Crystal record: Ba2TaPbO6 (P4/mmm)

The starting structure is that of BaTaO3 (Pm-3m), with half of the Ta replaced by Pb in one ordered arrangement.

PBEsol: plane-wave DFT (VASP), gave the structure
MACE-MPA-0: machine-learned potential, relaxed for itself

Computing times, on virtual CPUs of a shared server
Method | k-points | One run
PBEsol (VASP) | 8×8×4 | 2.1 min on 2 CPUs
MACE-MPA-0 | n/a | under 1 s on 1 CPU
One run is the wall time to compute the 10-atom cell from scratch, at fixed geometry with those k-points, plus any analysis of its bands, orbitals and charges, which differs between methods.

A machine-learned potential finds that this structure, once disturbed, distorts and gains at least 52 meV per atom. The density of states is a broadened average over interpolated bands, and can be 20% or more from the value at the Fermi level itself.

Property | Method and value
Formation energy (eV/atom) | PBEsol gives −2.467, MACE-MPA-0 gives −2.533
Volume per atom (Å³) | PBEsol gives 15.34, MACE-MPA-0 gives 16.16
Bulk modulus (GPa) | MACE-MPA-0 gives 114
Density of states at E_F (states/eV per atom) | PBEsol gives 0.08

It has no band gap in PBEsol, and the states at the Fermi level are mainly Ta d and O p.

At 0 K, MACE-MPA-0 finds it unstable, with imaginary vibration at the zone centre (down to 211i cm⁻¹).

The crystal is tetragonal (P4/mmm). Its primitive cell in POSCAR format:
Ba2TaPbO6
1.0
4.2126 0 0
0 4.2126 0
0 0 8.6454
O Ba Ta Pb
6 2 1 1
Direct
0.5 0.5 0.7235
0 0.5 0
0.5 0 0
0.5 0.5 0.2765
0 0.5 0.5
0.5 0 0.5
0 0 0.7538
0 0 0.2462
0.5 0.5 0.5
0.5 0.5 0